Relaxed structures: MgIn2O4

One point defect at a time was put into MgIn2O4: O vacancy; Mg vacancy. The perfect cell has 28 atoms. Its lattice was held, and the atoms relaxed.

MgIn2O4 (Fd-3m), relaxed in r2SCAN+D4:
{"group": "Fd-3m", "origin": 2, "cell": {"a": 8.922}, "sites": [["In", "16c", 0, 0, 0], ["Mg", "8b", 0.125, 0.125, 0.625], ["O", "32e", 0.0059, 0.0059, 0.2441]]}

A neutral O vacancy in MgIn2O4 (Fd-3m), 28-atom cell, relaxed in r2SCAN:
27
Lattice="0 4.4723 -4.4723 0 4.4723 4.4723 8.9446 0 0" pbc="T T T"
Mg 6.72 2.276 -2.196
O 3.273 3.278 -1.194
O 5.58 5.583 -1.208
In 1.101 3.367 -1.105
O 1.052 5.558 -1.074
In 7.785 5.666 -1.113
O 7.879 3.466 -1.006
Mg 4.432 4.449 -0.023
Mg 0.173 0.149 0.149
O 3.378 1.037 1.037
O 5.55 7.859 1.044
In 5.574 1.097 1.097
O 7.755 1.129 1.129
O 5.58 3.264 1.111
O 1.052 3.398 1.085
In 1.105 5.584 1.112
O 7.878 5.563 1.091
In 3.375 7.802 1.101
In 7.785 3.359 1.194
O 3.276 5.628 1.156
O 1.179 7.764 1.179
Mg 2.273 2.242 2.242
In 5.665 3.322 3.322
In 3.375 5.573 3.329
O 1.179 5.651 3.292
O 3.456 3.398 3.398
O 5.55 5.516 3.386

A neutral O vacancy in MgIn2O4 (Fd-3m), 28-atom cell, relaxed in PBEsol:
27
Lattice="0 4.4753 -4.4753 0 4.4753 4.4753 8.9507 0 0" pbc="T T T"
Mg 6.726 2.277 -2.198
O 3.276 3.282 -1.194
O 5.586 5.59 -1.208
In 1.103 3.37 -1.106
O 1.051 5.563 -1.075
In 7.792 5.666 -1.114
O 7.884 3.468 -1.007
Mg 4.435 4.454 -0.021
Mg 0.168 0.143 0.143
O 3.38 1.039 1.039
O 5.556 7.864 1.043
In 5.579 1.097 1.097
O 7.759 1.132 1.132
O 5.586 3.267 1.114
O 1.051 3.4 1.087
In 1.106 5.587 1.112
O 7.883 5.567 1.091
In 3.377 7.808 1.103
In 7.792 3.361 1.191
O 3.278 5.633 1.157
O 1.18 7.768 1.18
Mg 2.273 2.244 2.244
In 5.662 3.324 3.324
In 3.377 5.578 3.333
O 1.18 5.655 3.293
O 3.458 3.401 3.401
O 5.556 5.519 3.388

A neutral O vacancy in MgIn2O4 (Fd-3m), 28-atom cell, relaxed in r2SCAN+D4:
27
Lattice="0 4.4612 -4.4612 0 4.4612 4.4612 8.9223 0 0" pbc="T T T"
Mg 6.703 2.272 -2.189
O 3.266 3.271 -1.19
O 5.566 5.57 -1.202
In 1.097 3.358 -1.103
O 1.05 5.545 -1.073
In 7.767 5.655 -1.11
O 7.858 3.458 -1.004
Mg 4.422 4.439 -0.022
Mg 0.163 0.139 0.139
O 3.368 1.036 1.036
O 5.539 7.838 1.044
In 5.56 1.096 1.096
O 7.736 1.125 1.125
O 5.566 3.259 1.109
O 1.05 3.388 1.084
In 1.103 5.569 1.108
O 7.856 5.552 1.091
In 3.367 7.782 1.097
In 7.767 3.351 1.194
O 3.269 5.613 1.151
O 1.174 7.745 1.173
Mg 2.268 2.236 2.236
In 5.655 3.316 3.316
O 1.174 5.634 3.284
In 3.367 5.559 3.321
O 3.448 3.388 3.388
O 5.539 5.505 3.377

A neutral Mg vacancy in MgIn2O4 (Fd-3m), 28-atom cell, spin-polarized, relaxed in r2SCAN:
{"group": "P-4m2", "cell": {"a": 6.325, "c": 8.945}, "sites": [["In", "4j", 0, 0.2412, 0.8712], ["In", "4k", 0.2469, 0.5, 0.6203], ["Mg", "1d", 0, 0, 0.5], ["Mg", "2g", 0, 0.5, 0.2455], ["O", "4j", 0, 0.2373, 0.1181], ["O", "4j", 0, 0.2598, 0.6259], ["O", "4k", 0.211, 0.5, 0.8603], ["O", "4k", 0.2642, 0.5, 0.3778]]}

A neutral Mg vacancy in MgIn2O4 (Fd-3m), 28-atom cell, spin-polarized, relaxed in PBEsol:
{"group": "P-4m2", "cell": {"a": 6.329, "c": 8.951}, "sites": [["In", "4j", 0, 0.2442, 0.8718], ["In", "4k", 0.2475, 0.5, 0.6216], ["Mg", "1d", 0, 0, 0.5], ["Mg", "2g", 0, 0.5, 0.2462], ["O", "4j", 0, 0.2362, 0.1185], ["O", "4j", 0, 0.2597, 0.6262], ["O", "4k", 0.2149, 0.5, 0.8602], ["O", "4k", 0.2631, 0.5, 0.379]]}

A neutral Mg vacancy in MgIn2O4 (Fd-3m), 28-atom cell, spin-polarized, relaxed in r2SCAN+D4:
{"group": "P-4m2", "cell": {"a": 6.309, "c": 8.922}, "sites": [["In", "4j", 0, 0.2416, 0.8714], ["In", "4k", 0.2471, 0.5, 0.6206], ["Mg", "1d", 0, 0, 0.5], ["Mg", "2g", 0, 0.5, 0.2455], ["O", "4j", 0, 0.2375, 0.1183], ["O", "4j", 0, 0.2597, 0.6259], ["O", "4k", 0.2122, 0.5, 0.8611], ["O", "4k", 0.2638, 0.5, 0.3777]]}
